Cu2ZnPbS2Se2 (Fmm2)

This crystal was built from Cu2ZnSnS2Se2 (Fmm2) by replacing Sn by Pb.

Method
Our DFT code relaxed the cell in r2SCAN, with our DFT code's soft PAW datasets, plane waves to 500 eV, Gaussian smearing of 0.1 eV. A copy was also relaxed with PBEsol (our DFT code), the machine-learned potential PET-MAD-S 1.6 and BEEF-vdW (VASP).

Computing times, on virtual CPUs of a shared AMD EPYC server
Method | k-points | One run
r2SCAN (our DFT code) | 8×8×8 | 3.5 min on 1 CPU
PBEsol (our DFT code) | 8×8×8 | 1.9 min on 1 CPU
BEEF-vdW (VASP) | 8×8×8 | not given
r2SCAN+SOC (our DFT code) | 8×8×8 | 4.7 min on 2 CPUs
r2SCAN+rVV10 (VASP) | 8×8×8 | not given
HSE06 (our DFT code) | 8×8×8 | 2.4 min on 16 CPUs
PET-MAD-S 1.6 | n/a | under 1 s on 1 CPU
One run is the wall time to compute the 8-atom cell from scratch, at fixed geometry with those k-points, plus any analysis of its bands, orbitals and charges, which differs between methods.

The formation energy's elemental references include the S8 molecule. BEEF-vdW is a GGA with nonlocal correlation for dispersion forces, fitted with surface chemistry in mind. The density of states is a broadened average over interpolated bands, and can be 20% or more from the value at the Fermi level itself.

Properties
Property | r2SCAN | PBEsol | PET-MAD-S 1.6 | BEEF-vdW
Formation energy (eV/atom) | −0.448 | −0.336 | −0.448 | −0.366
Volume per atom (Å³) | 22.24 | 21.73 | 22.28 | 23.60
Bulk modulus (GPa) | 64 | 67 | 63 | n/a
Density of states at E_F (states/eV per atom) | 0.29 | 0.31 | n/a | 0.41
Shear modulus (GPa) | 23 | 22 | 24 | n/a
Debye temperature from elasticity (K) | 235 | 230 | 239 | n/a
Highest phonon at Γ (cm⁻¹) | n/a | 295 | 286 | n/a

It has no band gap in r2SCAN, and the states at the Fermi level are mainly Se p, Cu d and S p.

Stability
At 0 K, PBEsol finds no imaginary vibration at the zone centre.

Structure
Orthorhombic, Fmm2 (No. 42), with a = 7.969 Å, b = 7.991 Å, c = 11.176 Å
S 8d (0.232, 0, 0.0987)
Cu 8b (1/4, 1/4, 0.4989)
Zn 4a (0, 0, 0.2277)
Se 8c (0, 0.225, 0.3776)
Pb 4a (0, 0, 0.7367)